Relaxed structures: K3TiNb2O9

One point defect at a time was put into K3TiNb2O9: Nb vacancy; O interstitial. The perfect cell has 30 atoms. Its lattice was held, and the atoms relaxed.

K3TiNb2O9 (P-3m1), relaxed in r2SCAN+D3(BJ):
{"group": "P-3m1", "cell": {"a": 5.604, "c": 6.865}, "sites": [["K", "1a", 0, 0, 0], ["K", "2d", "1/3", "2/3", 0.667], ["Nb", "2d", "1/3", "2/3", 0.1746], ["O", "3e", 0, 0.5, 0], ["O", "6i", 0.1657, 0.3313, 0.3349], ["Ti", "1b", 0, 0, 0.5]]}

A neutral Nb vacancy in K3TiNb2O9 (P-3m1), 30-atom cell, relaxed in r2SCAN:
29
Lattice="5.6204 0 0 -2.8102 4.8674 0 0 0 13.7698" pbc="T T T"
O -1.398 2.438 0.032
O 1.398 2.438 0.032
O 0 4.859 0.032
Nb 2.81 1.622 0.942
K 0 3.245 2.208
O 1.438 0.83 2.345
O 4.183 0.83 2.345
O 2.81 3.207 2.345
Ti 0 0 2.954
K 2.81 1.622 4.649
O 0 0.943 4.874
O -1.994 4.396 4.874
O 1.994 4.396 4.874
O 2.81 0.074 6.875
O 1.469 2.397 6.875
O 4.151 2.397 6.875
K 0 0 7.195
Nb 2.81 1.622 7.956
K 0 3.245 9.002
O 1.385 0.8 9.252
O 4.235 0.8 9.252
O 2.81 3.268 9.252
Ti 0 0 10.22
K 2.81 1.622 11.371
O 0 1.617 11.492
O -1.41 4.059 11.492
O 1.41 4.059 11.492
Nb 0 3.245 12.397
K 0 0 13.589

A neutral Nb vacancy in K3TiNb2O9 (P-3m1), 30-atom cell, relaxed in PBEsol:
29
Lattice="5.6049 0 0 -2.8024 4.8539 0 0 0 13.7313" pbc="T T T"
O -1.392 2.432 0.03
O 1.392 2.432 0.03
O 0 4.843 0.03
Nb 2.802 1.618 0.95
K 0 3.236 2.193
O 1.435 0.829 2.341
O 4.169 0.829 2.341
O 2.802 3.196 2.341
Ti 0 0 2.965
K 2.802 1.618 4.638
O 0 0.946 4.872
O -1.983 4.381 4.872
O 1.983 4.381 4.872
O 2.802 0.072 6.843
O 1.464 2.391 6.843
O 4.141 2.391 6.843
K 0 0 7.178
Nb 2.802 1.618 7.936
K 0 3.236 8.97
O 1.384 0.799 9.221
O 4.22 0.799 9.221
O 2.802 3.255 9.221
Ti 0 0 10.193
K 2.802 1.618 11.337
O 0 1.608 11.457
O -1.41 4.05 11.457
O 1.41 4.05 11.457
Nb 0 3.236 12.37
K 0 0 13.55

A neutral Nb vacancy in K3TiNb2O9 (P-3m1), 30-atom cell, relaxed in r2SCAN+D3(BJ):
29
Lattice="5.6044 0 0 -2.8022 4.8536 0 0 0 13.7306" pbc="T T T"
O -1.392 2.432 0.032
O 1.392 2.432 0.032
O 0 4.843 0.032
Nb 2.802 1.618 0.943
K 0 3.236 2.216
O 1.435 0.829 2.342
O 4.169 0.829 2.342
O 2.802 3.196 2.342
Ti 0 0 2.953
K 2.802 1.618 4.632
O 0 0.945 4.866
O -1.984 4.381 4.866
O 1.984 4.381 4.866
O 2.802 0.069 6.844
O 1.461 2.392 6.844
O 4.143 2.392 6.844
K 0 0 7.175
Nb 2.802 1.618 7.927
K 0 3.236 8.977
O 1.384 0.799 9.222
O 4.221 0.799 9.222
O 2.802 3.256 9.222
Ti 0 0 10.191
K 2.802 1.618 11.339
O 0 1.609 11.458
O -1.409 4.049 11.458
O 1.409 4.049 11.458
Nb 0 3.236 12.364
K 0 0 13.554

A neutral O interstitial in K3TiNb2O9 (P-3m1), 30-atom cell, relaxed in r2SCAN:
31
Lattice="5.6204 0 0 -2.8102 4.8674 0 0 0 13.7698" pbc="T T T"
O 2.81 0.166 0.009
O -1.413 2.609 0.001
O 1.413 2.609 0.001
Nb 2.81 1.844 0.915
O 0 1.402 1.734
O 1.17 0.759 2.276
O 4.45 0.759 2.276
K 0 3.678 2.311
O 2.81 3.081 2.437
Ti 2.81 4.547 3.675
O 0 1.517 4.645
K 2.81 1.476 4.604
O -1.379 4.007 4.612
O 1.379 4.007 4.612
Nb 0 3.005 5.751
O 1.416 2.419 6.889
O 4.205 2.419 6.889
K 2.81 4.755 6.915
O 0 4.85 6.912
Nb 2.81 1.468 8.046
K 0 3.192 9.133
O 1.394 0.842 9.177
O 4.227 0.842 9.177
O 2.81 3.302 9.184
Ti 2.81 4.799 10.168
K 2.81 1.679 11.364
O -1.414 4.155 11.429
O 1.414 4.155 11.429
O 0 1.749 11.479
Nb 0 3.354 12.381
K 0 0.052 13.493

A neutral O interstitial in K3TiNb2O9 (P-3m1), 30-atom cell, relaxed in PBEsol:
31
Lattice="5.6049 0 0 -2.8024 4.8539 0 0 0 13.7313" pbc="T T T"
O 2.802 0.147 0.012
O -1.406 2.59 0
O 1.406 2.59 0
Nb 2.802 1.828 0.923
O 0 1.391 1.697
O 1.167 0.77 2.269
O 4.438 0.77 2.269
K 0 3.659 2.305
O 2.802 3.078 2.426
Ti 2.802 4.55 3.664
O 0 1.514 4.638
K 2.802 1.485 4.601
O -1.371 4.003 4.595
O 1.371 4.003 4.595
Nb 0 3.013 5.739
O 1.416 2.421 6.874
O 4.189 2.421 6.874
K 2.802 4.749 6.9
O 0 4.838 6.887
Nb 2.802 1.476 8.028
K 0 3.185 9.11
O 1.388 0.84 9.154
O 4.217 0.84 9.154
O 2.802 3.286 9.157
Ti 2.802 4.789 10.145
K 2.802 1.667 11.333
O 0 1.73 11.445
O -1.411 4.138 11.397
O 1.411 4.138 11.397
Nb 0 3.338 12.355
K 0 0.033 13.44

A neutral O interstitial in K3TiNb2O9 (P-3m1), 30-atom cell, relaxed in r2SCAN+D3(BJ):
31
Lattice="5.6044 0 0 -2.8022 4.8536 0 0 0 13.7306" pbc="T T T"
O 2.802 0.154 0.009
O -1.407 2.594 0.001
O 1.407 2.594 0.001
Nb 2.802 1.831 0.919
O 0 1.4 1.721
O 1.17 0.761 2.265
O 4.434 0.761 2.265
K 0 3.665 2.311
O 2.802 3.079 2.427
Ti 2.802 4.547 3.665
O 0 1.519 4.622
K 2.802 1.481 4.592
O -1.374 4.004 4.599
O 1.374 4.004 4.599
Nb 0 3.006 5.736
O 1.413 2.414 6.868
O 4.191 2.414 6.868
K 2.802 4.748 6.897
O 0 4.835 6.89
Nb 2.802 1.47 8.027
K 0 3.185 9.109
O 1.388 0.838 9.153
O 4.216 0.838 9.153
O 2.802 3.287 9.155
Ti 2.802 4.787 10.144
K 2.802 1.67 11.335
O 0 1.731 11.444
O -1.411 4.138 11.396
O 1.411 4.138 11.396
Nb 0 3.337 12.349
K 0 0.042 13.456
